Relaxed structures: AuCrO2

One point defect at a time was put into AuCrO2: Cr-on-Au antisite; Cr vacancy. The perfect cell has 32 atoms. Its lattice was held, and the atoms relaxed.

A neutral Cr-on-Au antisite in AuCrO2 (C2/m), 32-atom cell, spin-polarized, relaxed in LDA:
{"group": "C2/m", "cell": {"a": 9.796, "b": 11.746, "c": 7.053, "beta": 118.65}, "sites": [["Au", "2d", 0, 0.5, 0.5], ["Au", "4h", 0, 0.2487, 0.5], ["Au", "8j", 0.2464, 0.1232, 0.4996], ["Cr", "2a", 0, 0, 0], ["Cr", "2b", 0, 0.5, 0], ["Cr", "2c", 0, 0, 0.5], ["Cr", "4g", 0, 0.2502, 0], ["Cr", "8j", 0.2466, 0.1242, 0.9954], ["O", "4i", 0.1061, 0, 0.8205], ["O", "4i", 0.1156, 0.5, 0.8378], ["O", "8j", 0.1131, 0.2518, 0.8356], ["O", "8j", 0.1361, 0.1253, 0.1634], ["O", "8j", 0.1368, 0.3754, 0.1645]]}

A neutral Cr vacancy in AuCrO2 (C2/m), 32-atom cell, spin-polarized, relaxed in LDA:
{"group": "C2/m", "cell": {"a": 9.796, "b": 11.746, "c": 7.053, "beta": 118.65}, "sites": [["Au", "2c", 0, 0, 0.5], ["Au", "2d", 0, 0.5, 0.5], ["Au", "4h", 0, 0.2498, 0.5], ["Au", "8j", 0.2476, 0.374, 0.4933], ["Cr", "2b", 0, 0.5, 0], ["Cr", "4g", 0, 0.2402, 0], ["Cr", "8j", 0.2393, 0.1228, 0.9996], ["O", "4i", 0.1153, 0.5, 0.8354], ["O", "4i", 0.1298, 0, 0.8372], ["O", "8j", 0.1116, 0.2517, 0.8369], ["O", "8j", 0.1364, 0.3728, 0.1566], ["O", "8j", 0.1494, 0.1384, 0.1778]]}
